Relaxed structures: Zr3W2

In Zr3W2, a fraction x of the W atoms was replaced by Mo. Every composition used one cell of 10 atoms with 4 of these sites, and the atoms and the lattice relaxed.

Zr3W2 (Fmmm), relaxed in r2SCAN:
{"group": "Fmmm", "cell": {"a": 4.791, "b": 4.792, "c": 17.249}, "sites": [["W", "8i", 0, 0, 0.3997], ["Zr", "4a", 0, 0, 0], ["Zr", "8i", 0, 0, 0.1874]]}

Zr3W2 (started in Fmmm), relaxed in PBEsol (doubtful: it relaxed to a cell whose proportions differ from the given one's by over 8%):
{"group": "I4/mmm", "cell": {"a": 3.347, "c": 17.032}, "sites": [["W", "4e", 0, 0, 0.3999], ["Zr", "2a", 0, 0, 0], ["Zr", "4e", 0, 0, 0.1894]]}

Zr3MoW (Cmcm), relaxed in PBEsol (doubtful: it relaxed to a cell whose proportions differ from the given one's by over 8%):
{"group": "Cmcm", "cell": {"a": 4.736, "b": 16.933, "c": 4.736}, "sites": [["Mo", "4c", 0, 0.3496, 0.25], ["W", "4c", 0, 0.1489, 0.25], ["Zr", "4c", 0, 0.0604, 0.75], ["Zr", "4c", 0, 0.2497, 0.75], ["Zr", "4c", 0, 0.4385, 0.75]]}

Zr6Mo3W (Amm2), relaxed in PBEsol (doubtful: it relaxed to a cell whose proportions differ from the given one's by over 8%):
{"group": "Amm2", "cell": {"a": 4.736, "b": 4.736, "c": 16.889}, "sites": [["Mo", "2a", 0, 0, 0.4012], ["Mo", "2b", 0.5, 0, 0.1011], ["Mo", "2b", 0.5, 0, 0.8976], ["W", "2a", 0, 0, 0.5995], ["Zr", "2a", 0, 0, 0.1888], ["Zr", "2a", 0, 0, 0.8111], ["Zr", "2a", 0, 0, 0.9996], ["Zr", "2b", 0.5, 0, 0.3119], ["Zr", "2b", 0.5, 0, 0.4999], ["Zr", "2b", 0.5, 0, 0.6892]]}

Zr3Mo2 (I4/mmm), relaxed in r2SCAN:
{"group": "I4/mmm", "cell": {"a": 3.395, "c": 17.071}, "sites": [["Mo", "4e", 0, 0, 0.3991], ["Zr", "2a", 0, 0, 0], ["Zr", "4e", 0, 0, 0.1865]]}

Zr3Mo2 (started in I4/mmm), relaxed in PBEsol (doubtful: it relaxed to a cell whose proportions differ from the given one's by over 8%):
{"group": "Fmmm", "cell": {"a": 4.734, "b": 4.735, "c": 16.847}, "sites": [["Mo", "8i", 0, 0, 0.3993], ["Zr", "4a", 0, 0, 0], ["Zr", "8i", 0, 0, 0.1885]]}
